Relaxed structures: CS14

Biaxial strain was applied to CS14 in the (0001) plane. Positive strain is tensile. The atoms and the rest of the lattice relaxed, so that the only stress is the imposed one.

CS14 (R-3m), relaxed in rVV10 (our DFT code):
{"group": "R-3m", "cell": {"a": 10.742, "c": 11.439}, "sites": [["C", "3b", 0, 0, 0.5], ["S", "6c", 0, 0, 0.3631], ["S", "18f", 0, 0.3114, 0], ["S", "18h", 0.0722, 0.5361, 0.7684]]}

CS14 (R-3m), -1.5% biaxial strain in the (0001) plane, relaxed in HSE06+D3 (VASP):
{"group": "R-3m", "cell": {"a": 10.882, "c": 11.993}, "sites": [["C", "3b", 0, 0, 0.5], ["S", "6c", 0, 0, 0.3714], ["S", "18f", 0, 0.3012, 0], ["S", "18h", 0.0799, 0.54, 0.7603]]}

CS14 (R-3m), -1.5% biaxial strain in the (0001) plane, relaxed in rVV10 (our DFT code):
{"group": "R-3m", "cell": {"a": 10.581, "c": 11.58}, "sites": [["C", "3b", 0, 0, 0.5], ["S", "6c", 0, 0, 0.3648], ["S", "18f", 0, 0.3147, 0], ["S", "18h", 0.0707, 0.5353, 0.7676]]}

CS14 (R-3m), -1.5% biaxial strain in the (0001) plane, relaxed in r2SCAN+D3(BJ) (our DFT code):
{"group": "R-3m", "cell": {"a": 10.568, "c": 11.666}, "sites": [["C", "3b", 0, 0, 0.5], ["S", "6c", 0, 0, 0.367], ["S", "18f", 0, 0.3115, 0], ["S", "18h", 0.0722, 0.5361, 0.7648]]}

CS14 (R-3m), +1.5% biaxial strain in the (0001) plane, relaxed in HSE06+D3 (VASP):
{"group": "R-3m", "cell": {"a": 11.214, "c": 11.774}, "sites": [["C", "3b", 0, 0, 0.5], ["S", "6c", 0, 0, 0.369], ["S", "18f", 0, 0.2935, 0], ["S", "18h", 0.0852, 0.5426, 0.7617]]}

CS14 (R-3m), +1.5% biaxial strain in the (0001) plane, relaxed in rVV10 (our DFT code):
{"group": "R-3m", "cell": {"a": 10.903, "c": 11.308}, "sites": [["C", "3b", 0, 0, 0.5], ["S", "6c", 0, 0, 0.3615], ["S", "18f", 0, 0.3079, 0], ["S", "18h", 0.074, 0.537, 0.7692]]}

CS14 (R-3m), +1.5% biaxial strain in the (0001) plane, relaxed in r2SCAN+D3(BJ) (our DFT code):
{"group": "R-3m", "cell": {"a": 10.89, "c": 11.428}, "sites": [["C", "3b", 0, 0, 0.5], ["S", "6c", 0, 0, 0.3642], ["S", "18f", 0, 0.3044, 0], ["S", "18h", 0.0764, 0.5382, 0.7661]]}

CS14 (R-3m), +3% biaxial strain in the (0001) plane, relaxed in HSE06+D3 (VASP):
{"group": "R-3m", "cell": {"a": 11.379, "c": 11.68}, "sites": [["C", "3b", 0, 0, 0.5], ["S", "6c", 0, 0, 0.3679], ["S", "18f", 0, 0.2897, 0], ["S", "18h", 0.0881, 0.544, 0.7623]]}

CS14 (R-3m), +3% biaxial strain in the (0001) plane, relaxed in rVV10 (our DFT code):
{"group": "R-3m", "cell": {"a": 11.064, "c": 11.192}, "sites": [["C", "3b", 0, 0, 0.5], ["S", "6c", 0, 0, 0.3601], ["S", "18f", 0, 0.3043, 0], ["S", "18h", 0.0761, 0.5381, 0.7699]]}

CS14 (R-3m), +3% biaxial strain in the (0001) plane, relaxed in r2SCAN+D3(BJ) (our DFT code):
{"group": "R-3m", "cell": {"a": 11.051, "c": 11.329}, "sites": [["C", "3b", 0, 0, 0.5], ["S", "6c", 0, 0, 0.3629], ["S", "18f", 0, 0.3007, 0], ["S", "18h", 0.0788, 0.5394, 0.7667]]}

CS14 (R-3m), +3% biaxial strain in the (0001) plane, other dimensions held, relaxed in HSE06+D3 (VASP):
{"group": "R-3m", "cell": {"a": 11.379, "c": 11.878}, "sites": [["C", "3b", 0, 0, 0.5], ["S", "6c", 0, 0, 0.3701], ["S", "18f", 0, 0.2897, 0], ["S", "18h", 0.088, 0.544, 0.7607]]}

CS14 (R-3m), +3% biaxial strain in the (0001) plane, other dimensions held, relaxed in rVV10 (our DFT code):
{"group": "R-3m", "cell": {"a": 11.064, "c": 11.439}, "sites": [["C", "3b", 0, 0, 0.5], ["S", "6c", 0, 0, 0.3631], ["S", "18f", 0, 0.3048, 0], ["S", "18h", 0.0756, 0.5378, 0.7675]]}

CS14 (R-3m), +3% biaxial strain in the (0001) plane, other dimensions held, relaxed in r2SCAN+D3(BJ) (our DFT code):
{"group": "R-3m", "cell": {"a": 11.051, "c": 11.542}, "sites": [["C", "3b", 0, 0, 0.5], ["S", "6c", 0, 0, 0.3655], ["S", "18f", 0, 0.3009, 0], ["S", "18h", 0.0785, 0.5393, 0.7648]]}
